Relaxed structures: Sr2TiTaO6

A uniaxial stress strained Sr2TiTaO6 along [100]. Positive strain is tensile. The atoms and the rest of the lattice relaxed, so that the only stress is the imposed one.

Sr2TiTaO6 (P4/mmm), -3% uniaxial strain along [100], relaxed in PBE (GPAW):
{"group": "Pmmm", "cell": {"a": 3.891, "b": 4.036, "c": 8.091}, "sites": [["O", "1b", 0.5, 0, 0], ["O", "1d", 0.5, 0, 0.5], ["O", "1e", 0, 0.5, 0], ["O", "1g", 0, 0.5, 0.5], ["O", "2t", 0.5, 0.5, 0.2511], ["Sr", "2q", 0, 0, 0.2298], ["Ta", "1h", 0.5, 0.5, 0.5], ["Ti", "1f", 0.5, 0.5, 0]]}

Sr2TiTaO6 (P4/mmm), -1.5% uniaxial strain along [100], relaxed in PBE (GPAW):
{"group": "Pmmm", "cell": {"a": 3.951, "b": 4.023, "c": 8.062}, "sites": [["O", "1b", 0.5, 0, 0], ["O", "1d", 0.5, 0, 0.5], ["O", "1e", 0, 0.5, 0], ["O", "1g", 0, 0.5, 0.5], ["O", "2t", 0.5, 0.5, 0.251], ["Sr", "2q", 0, 0, 0.2298], ["Ta", "1h", 0.5, 0.5, 0.5], ["Ti", "1f", 0.5, 0.5, 0]]}

Sr2TiTaO6 (P4/mmm), +1.5% uniaxial strain along [100], relaxed in PBE (GPAW):
{"group": "Pmmm", "cell": {"a": 4.0, "b": 4.071, "c": 8.009}, "sites": [["O", "1b", 0.5, 0, 0], ["O", "1d", 0.5, 0, 0.5], ["O", "1e", 0, 0.5, 0], ["O", "1g", 0, 0.5, 0.5], ["O", "2t", 0.5, 0.5, 0.2507], ["Sr", "2q", 0, 0, 0.2301], ["Ta", "1h", 0.5, 0.5, 0.5], ["Ti", "1f", 0.5, 0.5, 0]]}

Sr2TiTaO6 (P4/mmm), +3% uniaxial strain along [100], relaxed in PBE (GPAW):
{"group": "Pmmm", "cell": {"a": 3.989, "b": 4.132, "c": 7.984}, "sites": [["O", "1b", 0.5, 0, 0], ["O", "1d", 0.5, 0, 0.5], ["O", "1e", 0, 0.5, 0], ["O", "1g", 0, 0.5, 0.5], ["O", "2t", 0.5, 0.5, 0.2506], ["Sr", "2q", 0, 0, 0.2303], ["Ta", "1h", 0.5, 0.5, 0.5], ["Ti", "1f", 0.5, 0.5, 0]]}

Sr2TiTaO6 (P4/mmm), +3% uniaxial strain along [100], other dimensions held, relaxed in PBE (GPAW):
{"group": "Pmmm", "cell": {"a": 4.011, "b": 4.132, "c": 8.034}, "sites": [["O", "1b", 0.5, 0, 0], ["O", "1d", 0.5, 0, 0.5], ["O", "1e", 0, 0.5, 0], ["O", "1g", 0, 0.5, 0.5], ["O", "2t", 0.5, 0.5, 0.2511], ["Sr", "2q", 0, 0, 0.2298], ["Ta", "1h", 0.5, 0.5, 0.5], ["Ti", "1f", 0.5, 0.5, 0]]}
